Relaxed structures: WMoCo6

Biaxial strain was applied to WMoCo6 in the (11-20) plane. Positive strain is tensile. The atoms and the rest of the lattice relaxed, so that the only stress is the imposed one.

WMoCo6 (P-6m2), -0.8% biaxial strain in the (11-20) plane, spin-polarized, relaxed in PBE (VASP):
{"group": "Amm2", "cell": {"a": 4.055, "b": 5.133, "c": 8.767}, "sites": [["Co", "2a", 0, 0, 0.5043], ["Co", "2b", 0.5, 0, 0.8281], ["Co", "4d", 0, 0.2434, 0.7483], ["Co", "4e", 0.5, 0.2419, 0.5855], ["Mo", "2b", 0.5, 0, 0.3327], ["W", "2a", 0, 0, 0.0006]]}

WMoCo6 (P-6m2), +0.8% biaxial strain in the (11-20) plane, spin-polarized, relaxed in PBE (VASP):
{"group": "Amm2", "cell": {"a": 4.12, "b": 5.075, "c": 8.909}, "sites": [["Co", "2a", 0, 0, 0.496], ["Co", "2b", 0.5, 0, 0.1716], ["Co", "4d", 0, 0.2442, 0.2524], ["Co", "4e", 0.5, 0.2429, 0.4138], ["Mo", "2b", 0.5, 0, 0.6661], ["W", "2a", 0, 0, 0.0006]]}

WMoCo6 (P-6m2), +1.6% biaxial strain in the (11-20) plane, spin-polarized, relaxed in PBE (VASP):
{"group": "Amm2", "cell": {"a": 4.153, "b": 5.049, "c": 8.979}, "sites": [["Co", "2a", 0, 0, 0.4961], ["Co", "2b", 0.5, 0, 0.1714], ["Co", "4d", 0, 0.2445, 0.2527], ["Co", "4e", 0.5, 0.2433, 0.4135], ["Mo", "2b", 0.5, 0, 0.6654], ["W", "2a", 0, 0, 0.0012]]}

WMoCo6 (P-6m2), +1.6% biaxial strain in the (11-20) plane, other dimensions held, spin-polarized, relaxed in PBE (VASP):
{"group": "Amm2", "cell": {"a": 4.153, "b": 5.103, "c": 8.979}, "sites": [["Co", "2a", 0, 0, 0.4961], ["Co", "2b", 0.5, 0, 0.1714], ["Co", "4d", 0, 0.2444, 0.2524], ["Co", "4e", 0.5, 0.2431, 0.4139], ["Mo", "2b", 0.5, 0, 0.666], ["W", "2a", 0, 0, 0.0007]]}
